Relaxed structures: In2SeS

Hydrostatic pressure was applied to In2SeS. The atoms and the lattice relaxed at each pressure.

In2SeS (P3m1), at 1.5 GPa, relaxed in PBE+D3(BJ) (VASP):
{"group": "P3m1", "cell": {"a": 3.917, "c": 15.934}, "sites": [["In", "1b", "1/3", "2/3", 0.4049], ["In", "1b", "1/3", "2/3", 0.5787], ["In", "1c", "2/3", "1/3", 0.0952], ["In", "1c", "2/3", "1/3", 0.9214], ["S", "1a", 0, 0, 0.167], ["S", "1c", "2/3", "1/3", 0.333], ["Se", "1a", 0, 0, 0.8371], ["Se", "1c", "2/3", "1/3", 0.6627]]}

In2SeS (P3m1), at 3 GPa, relaxed in PBE+D3(BJ) (VASP):
{"group": "P3m1", "cell": {"a": 3.879, "c": 15.693}, "sites": [["In", "1b", "1/3", "2/3", 0.4043], ["In", "1b", "1/3", "2/3", 0.5793], ["In", "1c", "2/3", "1/3", 0.0959], ["In", "1c", "2/3", "1/3", 0.9208], ["S", "1a", 0, 0, 0.1694], ["S", "1c", "2/3", "1/3", 0.3307], ["Se", "1a", 0, 0, 0.8346], ["Se", "1c", "2/3", "1/3", 0.6651]]}

In2SeS (P3m1), at 6 GPa, relaxed in PBE+D3(BJ) (VASP):
{"group": "P3m1", "cell": {"a": 3.812, "c": 15.398}, "sites": [["In", "1b", "1/3", "2/3", 0.4037], ["In", "1b", "1/3", "2/3", 0.5797], ["In", "1c", "2/3", "1/3", 0.0964], ["In", "1c", "2/3", "1/3", 0.9204], ["S", "1a", 0, 0, 0.1726], ["S", "1c", "2/3", "1/3", 0.3276], ["Se", "1a", 0, 0, 0.8313], ["Se", "1c", "2/3", "1/3", 0.6683]]}
